Relaxed structures: MoP2

In MoP2, one Mo atom in 12 was replaced by Se, Y or Rh. All runs used one cell of 36 atoms, in which the atoms and the lattice relaxed.

Se substituting for Mo in MoP2 (Cmc21), 1 in 12, relaxed in r2SCAN:
36
Lattice="-4.8172 -5.6058 -5.0204 4.8172 5.6136 -5.0292 4.8172 -5.6058 -5.0204" pbc="T T T"
P 3.205 -6.364 -13.119
Mo 4.838 -4.542 -12.552
P 1.606 -2.243 -11.524
P 4.836 -2.22 -11.538
P 3.284 -4.815 -10.697
Mo 1.606 -6.564 -9.969
Mo -0.002 -1.042 -10.003
Mo 3.214 -1.042 -10.003
Mo 6.423 -1.033 -9.989
P 6.423 -3.355 -9.052
P -0.234 -3.336 -9.103
P 3.445 -3.336 -9.103
P 1.606 -8.933 -9.025
Se 1.606 -4.425 -8.269
P -0.173 -6.462 -8.137
P 3.385 -6.462 -8.137
P 1.606 -0.783 -8.068
P 4.823 -0.758 -8.099
Mo -1.675 -4.572 -7.484
Mo 4.887 -4.572 -7.484
Mo 3.19 1.064 -7.531
Mo 6.423 1.058 -7.494
P -1.617 -2.223 -6.494
P 1.606 -2.243 -6.472
P 4.828 -2.223 -6.494
P 3.192 3.386 -6.517
P 4.745 0.791 -5.677
P -0.018 -4.894 -5.631
P 3.229 -4.894 -5.631
P -3.211 -4.834 -5.554
P 1.606 0.789 -5.618
Mo 0.02 -1.044 -5.006
Mo 3.191 -1.044 -5.006
P 0.003 -3.397 -4.046
P 3.209 -3.397 -4.046
P 1.606 -0.793 -3.071

Se substituting for Mo in MoP2 (Cmc21), 1 in 12, relaxed in PBEsol:
36
Lattice="-4.7542 -5.566 -4.9735 4.7542 5.5736 -4.9822 4.7542 -5.566 -4.9735" pbc="T T T"
P 3.164 -6.326 -12.997
Mo 4.774 -4.513 -12.443
P 1.585 -2.253 -11.403
P 4.774 -2.234 -11.423
P 3.241 -4.771 -10.591
Mo 1.585 -6.518 -9.883
Mo -0.008 -1.025 -9.917
Mo 3.177 -1.025 -9.917
Mo 6.339 -1.022 -9.904
P -0.253 -3.279 -9.009
P 3.423 -3.279 -9.009
P 6.339 -3.305 -8.961
P 1.585 -8.836 -8.931
Se 1.585 -4.404 -8.182
P -0.159 -6.412 -8.058
P 3.329 -6.412 -8.058
P 1.585 -0.8 -7.994
P 4.76 -0.76 -8.024
Mo 3.149 1.053 -7.469
Mo -1.655 -4.539 -7.417
Mo 4.825 -4.539 -7.417
Mo 6.339 1.048 -7.426
P 1.585 -2.285 -6.4
P -1.598 -2.24 -6.428
P 4.768 -2.24 -6.428
P 3.15 3.332 -6.449
P 0.007 -4.838 -5.601
P 3.162 -4.838 -5.601
P 1.585 0.788 -5.567
P 4.683 0.795 -5.617
P -3.169 -4.787 -5.496
Mo 0.018 -1.038 -4.97
Mo 3.151 -1.038 -4.97
P 0.002 -3.347 -4.003
P 3.167 -3.347 -4.003
P 1.585 -0.805 -3.05

Se substituting for Mo in MoP2 (Cmc21), 1 in 12, relaxed in HSE06:
36
Lattice="-4.7745 -5.561 -4.9808 4.7745 5.5655 -4.986 4.7745 -5.561 -4.9808" pbc="T T T"
P 3.179 -6.317 -13.015
Mo 4.794 -4.511 -12.452
P 1.591 -2.237 -11.425
P 4.793 -2.215 -11.439
P 3.256 -4.776 -10.607
Mo 1.591 -6.509 -9.89
Mo -0.004 -1.031 -9.923
Mo 3.187 -1.031 -9.923
Mo 6.366 -1.021 -9.91
P 1.591 -8.853 -8.951
P -0.233 -3.303 -9.02
P 3.416 -3.303 -9.02
P 6.366 -3.321 -8.975
Se 1.591 -4.416 -8.212
P -0.168 -6.408 -8.072
P 3.351 -6.408 -8.072
P 1.591 -0.786 -8.002
P 4.778 -0.756 -8.034
Mo 3.163 1.05 -7.471
Mo -1.66 -4.538 -7.426
Mo 4.843 -4.538 -7.426
Mo 6.366 1.043 -7.434
P 3.164 3.346 -6.459
P 1.591 -2.25 -6.413
P -1.604 -2.216 -6.436
P 4.787 -2.216 -6.436
P -0.01 -4.846 -5.597
P 3.193 -4.846 -5.597
P 1.591 0.783 -5.573
P 4.702 0.785 -5.626
P -3.183 -4.795 -5.51
Mo 0.022 -1.031 -4.968
Mo 3.161 -1.031 -4.968
P 0.005 -3.359 -4.01
P 3.178 -3.359 -4.01
P 1.591 -0.793 -3.052

Se substituting for Mo in MoP2 (Cmc21), 1 in 12, relaxed in HISS:
36
Lattice="-4.7735 -5.5396 -4.9646 4.7735 5.5424 -4.9679 4.7735 -5.5396 -4.9646" pbc="T T T"
P 3.18 -6.289 -12.972
Mo 4.793 -4.497 -12.407
P 1.591 -2.219 -11.391
P 4.79 -2.198 -11.401
P 3.253 -4.763 -10.573
Mo 1.591 -6.481 -9.853
Mo -0.001 -1.028 -9.885
Mo 3.183 -1.028 -9.885
Mo 6.365 -1.016 -9.874
P -0.223 -3.305 -8.99
P 3.405 -3.305 -8.99
P 1.591 -8.83 -8.925
P 6.365 -3.32 -8.946
Se 1.591 -4.403 -8.192
P -0.169 -6.385 -8.047
P 3.351 -6.385 -8.047
P 1.591 -0.776 -7.975
P 4.776 -0.75 -8.008
Mo -1.657 -4.525 -7.399
Mo 4.84 -4.525 -7.399
Mo 3.163 1.043 -7.442
Mo 6.365 1.037 -7.408
P -1.603 -2.196 -6.415
P 1.591 -2.223 -6.393
P 4.786 -2.196 -6.415
P 3.166 3.342 -6.436
P -0.017 -4.833 -5.575
P 3.199 -4.833 -5.575
P 1.591 0.776 -5.555
P 4.703 0.777 -5.608
P -3.182 -4.782 -5.494
Mo 0.022 -1.024 -4.947
Mo 3.16 -1.024 -4.947
P 0.006 -3.355 -3.999
P 3.177 -3.355 -3.999
P 1.591 -0.785 -3.043

Y substituting for Mo in MoP2 (Cmc21), 1 in 12, relaxed in r2SCAN:
36
Lattice="-4.8205 -5.6548 -5.0387 4.8205 5.641 -5.0232 4.8205 -5.6548 -5.0387" pbc="T T T"
P 3.218 -6.432 -13.166
Mo 4.827 -4.598 -12.568
P 1.607 -2.276 -11.574
P 4.825 -2.249 -11.573
P 3.17 -4.882 -10.635
Mo 1.607 -6.75 -10.09
Mo 0 -1.06 -10.045
Mo 3.214 -1.06 -10.045
Mo 6.427 -1.049 -10.015
P 1.607 -9.071 -9.087
P 6.427 -3.378 -9.088
P -0.157 -3.336 -9.13
P 3.371 -3.336 -9.13
P -0.153 -6.555 -8.237
P 3.367 -6.555 -8.237
P 1.607 -0.752 -8.115
P 4.816 -0.777 -8.127
Y 1.607 -4.669 -7.645
Mo -1.659 -4.616 -7.555
Mo 4.873 -4.616 -7.555
Mo 3.207 1.057 -7.529
Mo 6.427 1.05 -7.534
P -1.591 -2.266 -6.56
P 4.805 -2.266 -6.56
P 1.607 -2.204 -6.524
P 3.209 3.406 -6.534
P -3.214 -4.878 -5.642
P -0.097 -4.91 -5.597
P 3.311 -4.91 -5.597
P 1.607 0.807 -5.635
P 4.864 0.773 -5.596
Mo 0.026 -1.046 -5.042
Mo 3.187 -1.046 -5.042
P 0.001 -3.407 -4.043
P 3.213 -3.407 -4.043
P 1.607 -0.789 -3.112

Y substituting for Mo in MoP2 (Cmc21), 1 in 12, relaxed in PBEsol:
36
Lattice="-4.7536 -5.6234 -4.9856 4.7536 5.611 -4.9718 4.7536 -5.6234 -4.9856" pbc="T T T"
P 3.174 -6.402 -13.026
Mo 4.756 -4.569 -12.44
P 1.585 -2.29 -11.443
P 4.758 -2.27 -11.436
P 3.124 -4.843 -10.52
Mo 1.585 -6.709 -9.987
Mo -0.001 -1.044 -9.947
Mo 3.17 -1.044 -9.947
Mo 6.338 -1.036 -9.92
P 1.585 -8.989 -8.984
P -0.15 -3.281 -9.015
P 3.319 -3.281 -9.015
P 6.338 -3.325 -8.986
P -0.156 -6.534 -8.145
P 3.326 -6.534 -8.145
P 1.585 -0.756 -8.033
P 4.749 -0.779 -8.041
Y 1.585 -4.667 -7.587
Mo -1.633 -4.59 -7.483
Mo 4.802 -4.59 -7.483
Mo 6.338 1.046 -7.462
Mo 3.166 1.055 -7.454
P -1.569 -2.287 -6.487
P 4.738 -2.287 -6.487
P 1.585 -2.239 -6.459
P 3.164 3.353 -6.451
P -3.169 -4.84 -5.582
P 1.585 0.811 -5.574
P -0.084 -4.864 -5.549
P 3.253 -4.864 -5.549
P 4.799 0.781 -5.534
Mo 0.025 -1.041 -5.005
Mo 3.144 -1.041 -5.005
P 0.002 -3.355 -3.997
P 3.167 -3.355 -3.997
P 1.585 -0.799 -3.086

Y substituting for Mo in MoP2 (Cmc21), 1 in 12, relaxed in HSE06:
36
Lattice="-4.7655 -5.6171 -4.998 4.7655 5.6077 -4.9875 4.7655 -5.6171 -4.998" pbc="T T T"
P 3.185 -6.384 -13.062
Mo 4.769 -4.562 -12.472
P 1.588 -2.264 -11.483
P 4.77 -2.246 -11.472
P 3.131 -4.84 -10.551
Mo 1.588 -6.698 -10.007
Mo -0.002 -1.044 -9.972
Mo 3.179 -1.044 -9.972
Mo 6.354 -1.029 -9.943
P 1.588 -9 -9.015
P -0.148 -3.297 -9.049
P 3.325 -3.297 -9.049
P 6.354 -3.34 -9.015
P -0.163 -6.528 -8.171
P 3.34 -6.528 -8.171
P 4.757 -0.767 -8.064
P 1.588 -0.745 -8.054
Y 1.588 -4.654 -7.596
Mo -1.633 -4.584 -7.502
Mo 4.81 -4.584 -7.502
Mo 6.354 1.046 -7.479
Mo 3.173 1.055 -7.474
P -1.571 -2.26 -6.511
P 4.748 -2.26 -6.511
P 1.588 -2.206 -6.474
P 3.173 3.372 -6.474
P -0.099 -4.871 -5.554
P 3.276 -4.871 -5.554
P -3.177 -4.849 -5.597
P 1.588 0.806 -5.591
P 4.811 0.777 -5.553
Mo 0.024 -1.038 -5.009
Mo 3.153 -1.038 -5.009
P 0.001 -3.368 -4.011
P 3.176 -3.368 -4.011
P 1.588 -0.781 -3.09

Y substituting for Mo in MoP2 (Cmc21), 1 in 12, relaxed in HISS:
36
Lattice="-4.7661 -5.5951 -4.986 4.7661 5.5821 -4.9715 4.7661 -5.5951 -4.986" pbc="T T T"
P 3.188 -6.356 -13.03
Mo 4.771 -4.549 -12.435
P 1.589 -2.247 -11.454
P 4.77 -2.228 -11.443
P 3.136 -4.828 -10.526
Mo 1.589 -6.671 -9.979
Mo -0.001 -1.042 -9.943
Mo 3.178 -1.042 -9.943
Mo 6.355 -1.024 -9.913
P 1.589 -8.977 -8.996
P -0.156 -3.301 -9.032
P 3.333 -3.301 -9.032
P 6.355 -3.342 -8.99
P -0.162 -6.503 -8.153
P 3.339 -6.503 -8.153
P 4.756 -0.761 -8.044
P 1.589 -0.739 -8.034
Y 1.589 -4.629 -7.573
Mo -1.631 -4.572 -7.478
Mo 4.809 -4.572 -7.478
Mo 6.355 1.035 -7.452
Mo 3.173 1.046 -7.449
P -1.57 -2.241 -6.496
P 1.589 -2.181 -6.457
P 4.748 -2.241 -6.496
P 3.173 3.367 -6.457
P -3.177 -4.837 -5.582
P 1.589 0.797 -5.576
P -0.102 -4.857 -5.536
P 3.28 -4.857 -5.536
P 4.807 0.767 -5.54
Mo 0.025 -1.032 -4.99
Mo 3.153 -1.032 -4.99
P 0.001 -3.366 -4.001
P 3.176 -3.366 -4.001
P 1.589 -0.774 -3.083

Rh substituting for Mo in MoP2 (Cmc21), 1 in 12, relaxed in r2SCAN:
36
Lattice="-4.7524 -5.5844 -4.9886 4.7524 5.6035 -5.01 4.7524 -5.5844 -4.9886" pbc="T T T"
P 3.172 -6.341 -13.066
Mo 4.753 -4.511 -12.492
P 1.584 -2.233 -11.51
P 4.77 -2.211 -11.502
P 3.161 -4.796 -10.591
Mo 1.584 -6.598 -9.958
Mo 0.006 -1.041 -9.989
Mo 3.163 -1.041 -9.989
Mo 6.337 -1.033 -9.971
P 1.584 -8.922 -8.993
P -0.022 -3.343 -8.987
P 3.191 -3.343 -8.987
P 6.336 -3.32 -9.013
P -0.057 -6.366 -8.102
P 3.225 -6.366 -8.102
P 4.749 -0.757 -8.078
P 1.584 -0.738 -8.097
Rh 1.584 -4.356 -7.552
Mo -1.613 -4.551 -7.486
Mo 4.781 -4.551 -7.486
Mo 3.168 1.074 -7.504
Mo 6.337 1.053 -7.491
P -1.592 -2.24 -6.505
P 1.584 -2.21 -6.524
P 4.76 -2.24 -6.505
P 3.15 3.373 -6.514
P -3.168 -4.824 -5.573
P -0.028 -4.848 -5.595
P 3.196 -4.848 -5.595
P 1.584 0.788 -5.593
P 4.76 0.788 -5.602
Mo 0.004 -1.05 -5.002
Mo 3.165 -1.05 -5.002
P 0.013 -3.355 -4.024
P 3.155 -3.355 -4.024
P 1.584 -0.794 -3.095

Rh substituting for Mo in MoP2 (Cmc21), 1 in 12, relaxed in PBEsol:
36
Lattice="-4.6947 -5.5572 -4.945 4.6947 5.568 -4.957 4.6947 -5.5572 -4.945" pbc="T T T"
P 3.133 -6.326 -12.952
Mo 4.694 -4.498 -12.383
P 1.565 -2.262 -11.394
P 4.708 -2.24 -11.388
P 3.121 -4.772 -10.496
Mo 1.565 -6.573 -9.881
Mo 0.006 -1.045 -9.901
Mo 3.124 -1.045 -9.901
Mo 6.26 -1.024 -9.901
P 1.565 -8.851 -8.908
P -0.02 -3.307 -8.899
P 3.15 -3.307 -8.899
P 6.26 -3.271 -8.922
P -0.042 -6.335 -8.021
P 3.172 -6.335 -8.021
P 1.565 -0.756 -8.017
P 4.692 -0.769 -8.007
Mo -1.596 -4.531 -7.427
Mo 4.726 -4.531 -7.427
Rh 1.565 -4.382 -7.447
Mo 6.26 1.038 -7.433
Mo 3.131 1.059 -7.438
P -1.575 -2.262 -6.44
P 4.704 -2.262 -6.44
P 1.565 -2.232 -6.443
P 3.116 3.317 -6.443
P 4.704 0.785 -5.551
P -3.13 -4.792 -5.524
P -0.033 -4.806 -5.543
P 3.163 -4.806 -5.543
P 1.565 0.791 -5.536
Mo 0 -1.042 -4.962
Mo 3.129 -1.042 -4.962
P 0.012 -3.304 -3.978
P 3.118 -3.304 -3.978
P 1.565 -0.805 -3.068

Rh substituting for Mo in MoP2 (Cmc21), 1 in 12, relaxed in HSE06:
36
Lattice="-4.7171 -5.5394 -4.9428 4.7171 5.5607 -4.9667 4.7171 -5.5394 -4.9428" pbc="T T T"
P 3.149 -6.29 -12.95
Mo 4.718 -4.476 -12.381
P 1.572 -2.224 -11.402
P 4.735 -2.199 -11.395
P 3.138 -4.753 -10.496
Mo 1.572 -6.537 -9.866
Mo 0.007 -1.026 -9.901
Mo 3.138 -1.026 -9.901
Mo 6.289 -1.015 -9.886
P 1.572 -8.838 -8.905
P -0.023 -3.306 -8.898
P 3.168 -3.306 -8.898
P 6.289 -3.28 -8.927
P -0.058 -6.315 -8.029
P 3.203 -6.315 -8.028
P 4.713 -0.751 -8.007
P 1.572 -0.732 -8.026
Rh 1.572 -4.334 -7.492
Mo -1.605 -4.52 -7.421
Mo 4.749 -4.52 -7.421
Mo 6.289 1.042 -7.427
Mo 3.144 1.063 -7.438
P 1.572 -2.205 -6.466
P 3.127 3.34 -6.452
P -1.584 -2.231 -6.443
P 4.729 -2.231 -6.443
P 4.724 0.787 -5.553
P -3.145 -4.782 -5.523
P -0.032 -4.805 -5.549
P 3.177 -4.805 -5.549
P 1.572 0.786 -5.545
Mo 0.006 -1.036 -4.962
Mo 3.139 -1.036 -4.962
P 0.015 -3.317 -3.983
P 3.13 -3.317 -3.983
P 1.572 -0.793 -3.07

Rh substituting for Mo in MoP2 (Cmc21), 1 in 12, relaxed in HISS:
36
Lattice="-4.7132 -5.5129 -4.9254 4.7132 5.539 -4.9546 4.7132 -5.5129 -4.9254" pbc="T T T"
P 3.148 -6.252 -12.907
Mo 4.715 -4.453 -12.338
P 1.571 -2.195 -11.37
P 4.733 -2.172 -11.36
P 3.135 -4.729 -10.462
Mo 0.007 -1.013 -9.867
Mo 3.135 -1.013 -9.867
Mo 1.571 -6.501 -9.828
Mo 6.284 -1.008 -9.844
P 1.571 -8.807 -8.877
P -0.023 -3.296 -8.872
P 3.165 -3.296 -8.872
P 6.284 -3.279 -8.9
P -0.062 -6.286 -8.005
P 3.204 -6.286 -8.005
P 1.571 -0.718 -8.004
P 4.708 -0.739 -7.981
Rh 1.571 -4.297 -7.482
Mo -1.599 -4.5 -7.392
Mo 4.741 -4.5 -7.392
Mo 6.284 1.04 -7.399
Mo 3.141 1.06 -7.413
P 1.571 -2.182 -6.455
P -1.583 -2.206 -6.424
P 4.725 -2.206 -6.424
P 3.123 3.341 -6.435
P -3.142 -4.763 -5.506
P -0.029 -4.79 -5.53
P 3.171 -4.79 -5.53
P 1.571 0.781 -5.532
P 4.72 0.783 -5.536
Mo 0.007 -1.028 -4.945
Mo 3.136 -1.028 -4.945
P 0.016 -3.313 -3.972
P 3.127 -3.313 -3.972
P 1.571 -0.782 -3.063
